Relaxed structures: HfSSe

In HfSSe, every Hf atom was replaced by Zr, Mo or Sn. Each began in the structure of HfSSe, and the atoms and the lattice relaxed within its symmetry.

HfSSe (P-3m1), relaxed in rev-vdW-DF2 (VASP):
{"group": "P-3m1", "cell": {"a": 3.673, "c": 11.999}, "sites": [["Hf", "2c", 0, 0, 0.2612], ["S", "2d", "1/3", "2/3", 0.6221], ["Se", "2d", "1/3", "2/3", 0.1252]]}

HfSSe (P-3m1), relaxed in LDA (GPAW):
{"group": "P-3m1", "cell": {"a": 3.611, "c": 11.675}, "sites": [["Hf", "2c", 0, 0, 0.2605], ["S", "2d", "1/3", "2/3", 0.6201], ["Se", "2d", "1/3", "2/3", 0.1218]]}

HfSSe (P-3m1), relaxed in optB88-vdW (CP2K):
{"group": "P-3m1", "cell": {"a": 3.704, "c": 12.122}, "sites": [["Hf", "2c", 0, 0, 0.2616], ["S", "2d", "1/3", "2/3", 0.6236], ["Se", "2d", "1/3", "2/3", 0.1275]]}

ZrSSe (P-3m1), relaxed in rev-vdW-DF2 (VASP) (doubtful):
{"group": "P-3m1", "cell": {"a": 3.71, "c": 11.963}, "sites": [["S", "2d", "1/3", "2/3", 0.6215], ["Se", "2d", "1/3", "2/3", 0.1234], ["Zr", "2c", 0, 0, 0.2611]]}

ZrSSe (P-3m1), relaxed in LDA (GPAW):
{"group": "P-3m1", "cell": {"a": 3.637, "c": 11.576}, "sites": [["S", "2d", "1/3", "2/3", 0.6189], ["Se", "2d", "1/3", "2/3", 0.1194], ["Zr", "2c", 0, 0, 0.2604]]}

ZrSSe (P-3m1), relaxed in optB88-vdW (CP2K):
{"group": "P-3m1", "cell": {"a": 3.745, "c": 12.088}, "sites": [["S", "2d", "1/3", "2/3", 0.6207], ["Se", "2d", "1/3", "2/3", 0.127], ["Zr", "2c", 0, 0, 0.2634]]}

MoSSe (P-3m1), unstable to distortion according to a learned potential, relaxed in rev-vdW-DF2 (VASP):
{"group": "P-3m1", "cell": {"a": 3.225, "c": 12.604}, "sites": [["Mo", "2c", 0, 0, 0.2674], ["S", "2d", "1/3", "2/3", 0.6105], ["Se", "2d", "1/3", "2/3", 0.1267]]}

MoSSe (P-3m1), unstable to distortion according to a learned potential, relaxed in LDA (GPAW):
{"group": "P-3m1", "cell": {"a": 3.172, "c": 12.26}, "sites": [["Mo", "2c", 0, 0, 0.2708], ["S", "2d", "1/3", "2/3", 0.6052], ["Se", "2d", "1/3", "2/3", 0.1276]]}

MoSSe (P-3m1), unstable to distortion according to a learned potential, relaxed in optB88-vdW (CP2K):
{"group": "P-3m1", "cell": {"a": 3.286, "c": 12.699}, "sites": [["Mo", "2c", 0, 0, 0.268], ["S", "2d", "1/3", "2/3", 0.6116], ["Se", "2d", "1/3", "2/3", 0.1286]]}

SnSSe (P-3m1), relaxed in rev-vdW-DF2 (VASP) (doubtful):
{"group": "P-3m1", "cell": {"a": 3.774, "c": 11.98}, "sites": [["S", "2d", "1/3", "2/3", 0.6172], ["Se", "2d", "1/3", "2/3", 0.1255], ["Sn", "2c", 0, 0, 0.2609]]}

SnSSe (P-3m1), relaxed in LDA (GPAW):
{"group": "P-3m1", "cell": {"a": 3.71, "c": 11.558}, "sites": [["S", "2d", "1/3", "2/3", 0.6134], ["Se", "2d", "1/3", "2/3", 0.1236], ["Sn", "2c", 0, 0, 0.2618]]}

SnSSe (P-3m1), relaxed in r2SCAN+rVV10 (VASP):
{"group": "P-3m1", "cell": {"a": 3.746, "c": 12.193}, "sites": [["S", "2d", "1/3", "2/3", 0.621], ["Se", "2d", "1/3", "2/3", 0.1295], ["Sn", "2c", 0, 0, 0.2607]]}

SnSSe (P-3m1), relaxed in optB88-vdW (CP2K):
{"group": "P-3m1", "cell": {"a": 3.848, "c": 11.898}, "sites": [["S", "2d", "1/3", "2/3", 0.6116], ["Se", "2d", "1/3", "2/3", 0.1284], ["Sn", "2c", 0, 0, 0.2649]]}

MoSSe (P-3m1), held on the lattice of HfSSe, relaxed in rev-vdW-DF2 (VASP):
{"group": "P-3m1", "cell": {"a": 3.677, "c": 11.993}, "sites": [["Mo", "2c", 0, 0, 0.2648], ["S", "2d", "1/3", "2/3", 0.6272], ["Se", "2d", "1/3", "2/3", 0.1339]]}

MoSSe (P-3m1), held on the lattice of HfSSe, relaxed in LDA (GPAW):
{"group": "P-3m1", "cell": {"a": 3.614, "c": 11.669}, "sites": [["Mo", "2c", 0, 0, 0.2628], ["S", "2d", "1/3", "2/3", 0.6275], ["Se", "2d", "1/3", "2/3", 0.1303]]}

MoSSe (P-3m1), held on the lattice of HfSSe, relaxed in optB88-vdW (CP2K):
{"group": "P-3m1", "cell": {"a": 3.706, "c": 12.118}, "sites": [["Mo", "2c", 0, 0, 0.2686], ["S", "2d", "1/3", "2/3", 0.6241], ["Se", "2d", "1/3", "2/3", 0.1377]]}
